Relaxed structures: Ti2Ru3Ir3Al4

One point defect at a time was put into Ti2Ru3Ir3Al4: Ru vacancy (site 2 of 3); Al-on-Ru antisite (site 2 of 3). The perfect cell has 24 atoms. Its lattice was held, and the atoms relaxed.

Ti2Ru3Ir3Al4 (Imm2), relaxed in r2SCAN (our DFT code):
{"group": "Imm2", "cell": {"a": 4.243, "b": 4.267, "c": 18.177}, "sites": [["Al", "2a", 0, 0, 0.1707], ["Al", "2a", 0, 0, 0.3325], ["Al", "2a", 0, 0, 0.4989], ["Al", "2a", 0, 0, 0.6684], ["Ir", "2b", 0, 0.5, 0.085], ["Ir", "2b", 0, 0.5, 0.5851], ["Ir", "2b", 0, 0.5, 0.9168], ["Ru", "2b", 0, 0.5, 0.2489], ["Ru", "2b", 0, 0.5, 0.4172], ["Ru", "2b", 0, 0.5, 0.7492], ["Ti", "2a", 0, 0, 0.828], ["Ti", "2a", 0, 0, 0.9992]]}

Ti2Ru3Ir3Al4 (Imm2), relaxed in PBEsol (our DFT code):
{"group": "Imm2", "cell": {"a": 4.228, "b": 4.253, "c": 18.121}, "sites": [["Al", "2a", 0, 0, 0.1705], ["Al", "2a", 0, 0, 0.3325], ["Al", "2a", 0, 0, 0.499], ["Al", "2a", 0, 0, 0.6687], ["Ir", "2b", 0, 0.5, 0.0849], ["Ir", "2b", 0, 0.5, 0.5851], ["Ir", "2b", 0, 0.5, 0.9167], ["Ru", "2b", 0, 0.5, 0.2491], ["Ru", "2b", 0, 0.5, 0.4172], ["Ru", "2b", 0, 0.5, 0.7493], ["Ti", "2a", 0, 0, 0.8281], ["Ti", "2a", 0, 0, 0.999]]}

Ti2Ru3Ir3Al4 (Imm2), relaxed in BEEF-vdW (VASP):
{"group": "Imm2", "cell": {"a": 4.277, "b": 4.301, "c": 18.322}, "sites": [["Al", "2a", 0, 0, 0.1705], ["Al", "2a", 0, 0, 0.3325], ["Al", "2a", 0, 0, 0.499], ["Al", "2a", 0, 0, 0.6686], ["Ir", "2b", 0, 0.5, 0.085], ["Ir", "2b", 0, 0.5, 0.5852], ["Ir", "2b", 0, 0.5, 0.9167], ["Ru", "2b", 0, 0.5, 0.249], ["Ru", "2b", 0, 0.5, 0.4172], ["Ru", "2b", 0, 0.5, 0.7492], ["Ti", "2a", 0, 0, 0.828], ["Ti", "2a", 0, 0, 0.9991]]}

A neutral Ru vacancy (site 2 of 3) in Ti2Ru3Ir3Al4 (Imm2), 24-atom cell, relaxed in r2SCAN (our DFT code):
23
Lattice="-4.2429 4.2667 0 -4.2429 -4.2667 0 -2.1215 -2.1334 9.0887" pbc="T T T"
Al -6.363 -2.139 0.019
Al -2.123 -2.128 0.019
Ti -8.483 0.002 0.008
Ti -4.246 -0.002 0.008
Ir -4.243 -2.133 1.526
Ru -6.364 0 1.504
Ru -2.121 0 1.527
Ir -4.243 2.133 1.533
Al -6.362 -2.148 3.045
Al -2.124 -2.119 3.045
Ti -8.429 0 3.14
Ti -4.3 0 3.14
Ru -6.364 -4.267 4.565
Ru -8.486 -2.133 4.551
Ru -4.243 -2.133 4.554
Al -4.247 -4.266 6.039
Al -6.365 -2.119 5.968
Al -4.239 -0.001 6.039
Al -6.364 2.119 5.968
Ir -8.486 -2.133 7.521
Ir -4.243 -2.133 7.53
Ir -6.364 0 7.523
Ir -6.364 -4.267 7.552

A neutral Ru vacancy (site 2 of 3) in Ti2Ru3Ir3Al4 (Imm2), 24-atom cell, relaxed in PBEsol (our DFT code):
23
Lattice="-4.2283 4.2529 0 -4.2283 -4.2529 0 -2.1142 -2.1264 9.0606" pbc="T T T"
Ti -4.226 -4.248 0.011
Al -6.34 -2.134 0.018
Al -2.117 -2.119 0.018
Ti -4.231 -0.005 0.011
Ir -4.228 -2.126 1.525
Ru -6.342 0 1.496
Ru -2.114 0 1.526
Ir -4.228 2.126 1.531
Al -6.341 -2.132 3.044
Al -2.116 -2.121 3.044
Ti -8.403 -0.001 3.128
Ti -4.282 0.001 3.128
Ru -6.342 -4.253 4.55
Ru -8.457 -2.126 4.534
Ru -4.228 -2.126 4.537
Al -6.343 -2.103 5.949
Al -6.342 2.103 5.949
Al -8.447 0.001 6.01
Al -4.238 -0.001 6.01
Ir -6.342 -4.253 7.524
Ir -8.457 -2.126 7.497
Ir -4.228 -2.126 7.505
Ir -6.342 0 7.512

A neutral Ru vacancy (site 2 of 3) in Ti2Ru3Ir3Al4 (Imm2), 24-atom cell, relaxed in BEEF-vdW (VASP):
23
Lattice="-4.2765 4.3009 0 -4.2765 -4.3009 0 -2.1383 -2.1504 9.1612" pbc="T T T"
Ti -4.274 -4.298 0.009
Al -6.413 -2.157 0.017
Al -2.14 -2.144 0.017
Ti -4.279 -0.003 0.009
Ir -4.277 -2.15 1.54
Ru -6.415 0 1.516
Ru -2.138 0 1.543
Ir -4.277 2.15 1.547
Al -6.413 -2.158 3.076
Al -2.14 -2.142 3.076
Ti -8.495 0 3.165
Ti -4.334 0 3.165
Ru -6.415 -4.301 4.602
Ru -8.553 -2.15 4.589
Ru -4.277 -2.15 4.592
Al -6.415 -2.129 6.016
Al -6.415 2.129 6.016
Al -8.547 0.001 6.079
Al -4.283 -0.001 6.079
Ir -6.415 -4.301 7.608
Ir -8.553 -2.15 7.581
Ir -4.277 -2.15 7.589
Ir -6.415 0 7.583

A neutral Al-on-Ru antisite (site 2 of 3) in Ti2Ru3Ir3Al4 (Imm2), 24-atom cell, relaxed in r2SCAN (our DFT code):
24
Lattice="-4.2429 4.2667 0 -4.2429 -4.2667 0 -2.1215 -2.1334 9.0887" pbc="T T T"
Ti -4.249 0.021 0.002
Al -6.351 2.128 0.018
Al -2.135 2.139 0.018
Ti -4.237 4.246 0.002
Ir -4.243 -2.133 1.502
Ru -6.364 0 1.535
Ru -2.121 0 1.495
Ir -4.243 2.133 1.517
Al -6.362 -2.165 3.015
Al -2.124 -2.102 3.015
Ti -4.28 -4.265 3.095
Ti -4.205 -0.002 3.095
Ru -6.364 -4.267 4.555
Ru -8.486 -2.133 4.556
Ru -4.243 -2.133 4.551
Al -6.364 0 4.605
Al -6.364 -2.216 6.03
Al -2.122 -2.051 6.03
Al -4.301 -4.266 6.052
Al -4.185 -0.001 6.052
Ir -8.486 -2.133 7.547
Ir -4.243 -2.133 7.544
Ir -6.364 0 7.47
Ir -6.364 -4.267 7.586

A neutral Al-on-Ru antisite (site 2 of 3) in Ti2Ru3Ir3Al4 (Imm2), 24-atom cell, relaxed in PBEsol (our DFT code):
24
Lattice="-4.2283 4.2529 0 -4.2283 -4.2529 0 -2.1142 -2.1264 9.0606" pbc="T T T"
Ti -4.235 0.02 0.006
Al -6.329 2.121 0.016
Al -2.128 2.132 0.016
Ti -4.221 4.232 0.006
Ir -4.228 -2.126 1.498
Ru -6.342 0 1.531
Ru -2.114 0 1.49
Ir -4.228 2.126 1.515
Al -6.34 -2.16 3.007
Al -2.116 -2.092 3.007
Ti -4.268 -4.251 3.083
Ti -4.189 -0.002 3.083
Ru -6.342 -4.253 4.54
Ru -8.457 -2.126 4.54
Ru -4.228 -2.126 4.534
Al -6.342 0 4.576
Al -4.283 -4.252 6.03
Al -6.342 -2.205 6.015
Al -2.114 -2.048 6.015
Al -4.173 -0.001 6.03
Ir -8.457 -2.126 7.525
Ir -4.228 -2.126 7.523
Ir -6.342 0 7.454
Ir -6.342 -4.253 7.565

A neutral Al-on-Ru antisite (site 2 of 3) in Ti2Ru3Ir3Al4 (Imm2), 24-atom cell, relaxed in BEEF-vdW (VASP):
24
Lattice="-4.2765 4.3009 0 -4.2765 -4.3009 0 -2.1383 -2.1504 9.1612" pbc="T T T"
Ti -4.283 0.022 0.003
Al -6.401 2.145 0.016
Al -2.152 2.156 0.016
Ti -4.27 4.279 0.003
Ir -4.277 -2.15 1.515
Ru -2.138 0 1.507
Ir -4.277 2.15 1.531
Ru -6.415 0 1.55
Al -6.413 -2.183 3.041
Al -2.14 -2.118 3.041
Ti -4.312 -4.299 3.12
Ti -4.241 -0.002 3.12
Ru -6.415 -4.301 4.593
Ru -8.553 -2.15 4.595
Ru -4.277 -2.15 4.589
Al -6.415 0 4.634
Al -4.332 -4.3 6.097
Al -6.414 -2.231 6.081
Al -2.139 -2.07 6.081
Al -4.221 0 6.097
Ir -6.415 0 7.523
Ir -6.415 -4.301 7.647
Ir -8.553 -2.15 7.608
Ir -4.277 -2.15 7.604
